Relaxed structures: MgTiCu4In2

One point defect at a time was put into MgTiCu4In2: Cu vacancy; In-on-Cu antisite; In vacancy (site 1 of 2). The perfect cell has 32 atoms. Its lattice was held, and the atoms relaxed.

A neutral Cu vacancy in MgTiCu4In2 (P4/mmm), 32-atom cell, relaxed in r2SCAN (doubtful: the result may have an error that comes from the set-up or the analysis):
{"group": "Imm2", "cell": {"a": 8.834, "b": 8.834, "c": 12.513}, "sites": [["Cu", "2a", 0, 0, 0.1339], ["Cu", "2a", 0, 0, 0.3637], ["Cu", "2a", 0, 0, 0.6332], ["Cu", "2a", 0, 0, 0.8691], ["Cu", "2b", 0, 0.5, 0.3717], ["Cu", "2b", 0, 0.5, 0.6281], ["Cu", "2b", 0, 0.5, 0.8694], ["Cu", "8e", 0.2486, 0.2505, 0.6303], ["Cu", "8e", 0.2492, 0.2512, 0.87], ["In", "4c", 0.2486, 0, 0.9998], ["In", "4c", 0.2496, 0.5, 0.0019], ["In", "4d", 0, 0.2509, 0.7501], ["In", "4d", 0, 0.2599, 0.2465], ["Mg", "4d", 0, 0.247, 0.4982], ["Mg", "4d", 0, 0.2565, 0.004], ["Ti", "4c", 0.2465, 0.5, 0.2488], ["Ti", "4c", 0.2499, 0, 0.2503]]}

A neutral Cu vacancy in MgTiCu4In2 (P4/mmm), 32-atom cell, relaxed in PBEsol (doubtful: the result may have an error that comes from the set-up or the analysis):
{"group": "Imm2", "cell": {"a": 8.787, "b": 8.787, "c": 12.455}, "sites": [["Cu", "2a", 0, 0, 0.3725], ["Cu", "2a", 0, 0, 0.628], ["Cu", "2a", 0, 0, 0.8692], ["Cu", "2b", 0, 0.5, 0.1342], ["Cu", "2b", 0, 0.5, 0.3629], ["Cu", "2b", 0, 0.5, 0.633], ["Cu", "2b", 0, 0.5, 0.8694], ["Cu", "8e", 0.2479, 0.2492, 0.6302], ["Cu", "8e", 0.2496, 0.2487, 0.87], ["In", "4c", 0.2483, 0.5, 0.9998], ["In", "4c", 0.2493, 0, 0.002], ["In", "4d", 0, 0.2387, 0.2459], ["In", "4d", 0, 0.2493, 0.7504], ["Mg", "4d", 0, 0.2426, 0.0044], ["Mg", "4d", 0, 0.2532, 0.498], ["Ti", "4c", 0.2467, 0, 0.249], ["Ti", "4c", 0.25, 0, 0.7502]]}

A neutral In-on-Cu antisite in MgTiCu4In2 (P4/mmm), 32-atom cell, relaxed in r2SCAN (doubtful: the result may have an error that comes from the set-up or the analysis):
32
Lattice="-4.4169 -4.4169 6.2565 4.4169 4.4169 6.2565 -4.4169 4.4169 6.2565" pbc="T T T"
Ti -2.239 2.208 3.171
Cu -2.214 0.01 4.633
Cu 0 2.208 4.7
Mg 0 0.019 6.291
In -2.212 2.208 6.272
Mg 0 4.398 6.291
In -4.417 -2.208 7.737
Cu 0 2.208 7.837
Cu -2.229 -0.003 7.89
Cu -4.417 2.208 7.924
Cu -2.229 4.42 7.89
Cu 2.229 4.42 7.89
In 0 0.055 9.379
Ti -2.182 2.208 9.384
Ti 2.182 2.208 9.384
In 0 4.362 9.379
Ti -2.178 6.625 9.428
In -4.417 0.045 9.462
In -4.417 4.372 9.462
Cu -4.417 2.208 10.84
Cu 0 6.625 10.797
Cu -6.631 -0.01 10.889
Cu -2.203 -0.01 10.889
Cu -2.203 4.427 10.889
Cu 0 2.208 11.01
In -6.482 2.208 12.438
In -2.352 2.208 12.438
Mg 0 4.583 12.42
Mg 0 8.668 12.42
In -2.205 6.625 12.529
Cu -2.188 4.414 14.147
Cu -4.417 2.208 14.202

A neutral In-on-Cu antisite in MgTiCu4In2 (P4/mmm), 32-atom cell, relaxed in PBEsol (doubtful: the result may have an error that comes from the set-up or the analysis):
32
Lattice="-4.3933 -4.3933 6.2273 4.3933 4.3933 6.2273 -4.3933 4.3933 6.2273" pbc="T T T"
Ti -2.222 2.197 3.157
Cu -2.203 0.01 4.613
Cu 0 2.197 4.684
In -2.203 2.197 6.243
Mg 0 0.014 6.26
Mg 0 4.379 6.26
In -4.393 -2.197 7.696
Cu 0 2.197 7.79
Cu -2.218 -0.004 7.851
Cu -4.393 2.197 7.894
Cu -2.218 4.398 7.851
Cu 2.218 4.398 7.851
In 0 0.061 9.335
Ti -2.168 2.197 9.34
Ti 2.168 2.197 9.34
In 0 4.332 9.335
In -4.393 0.039 9.417
In -4.393 4.355 9.417
Ti -2.172 6.59 9.384
Cu 0 6.59 10.74
Cu -6.596 -0.01 10.84
Cu -2.19 -0.01 10.84
Cu -4.393 2.197 10.783
Cu -2.19 4.403 10.84
Cu 0 2.197 10.967
In -6.444 2.197 12.381
In -2.342 2.197 12.381
Mg 0 4.561 12.364
Mg 0 8.619 12.364
In -2.19 6.59 12.47
Cu -4.393 2.197 14.143
Cu -2.176 4.389 14.079

A neutral In vacancy (site 1 of 2) in MgTiCu4In2 (P4/mmm), 32-atom cell, relaxed in r2SCAN:
{"group": "I4/mmm", "cell": {"a": 8.834, "c": 12.513}, "sites": [["Cu", "16n", 0, 0.218, 0.1038], ["Cu", "16n", 0, 0.2471, 0.3797], ["In", "2b", 0, 0, 0.5], ["In", "4c", 0, 0.5, 0], ["In", "8f", 0.25, 0.25, 0.25], ["Mg", "4d", 0, 0.5, 0.25], ["Mg", "4e", 0, 0, 0.2508], ["Ti", "8h", 0.2457, 0.2457, 0.5]]}

A neutral In vacancy (site 1 of 2) in MgTiCu4In2 (P4/mmm), 32-atom cell, relaxed in PBEsol:
{"group": "I4/mmm", "cell": {"a": 8.787, "c": 12.455}, "sites": [["Cu", "16n", 0, 0.2178, 0.1035], ["Cu", "16n", 0, 0.2475, 0.3794], ["In", "2b", 0, 0, 0.5], ["In", "4c", 0, 0.5, 0], ["In", "8f", 0.25, 0.25, 0.25], ["Mg", "4d", 0, 0.5, 0.25], ["Mg", "4e", 0, 0, 0.2506], ["Ti", "8h", 0.2453, 0.2453, 0.5]]}
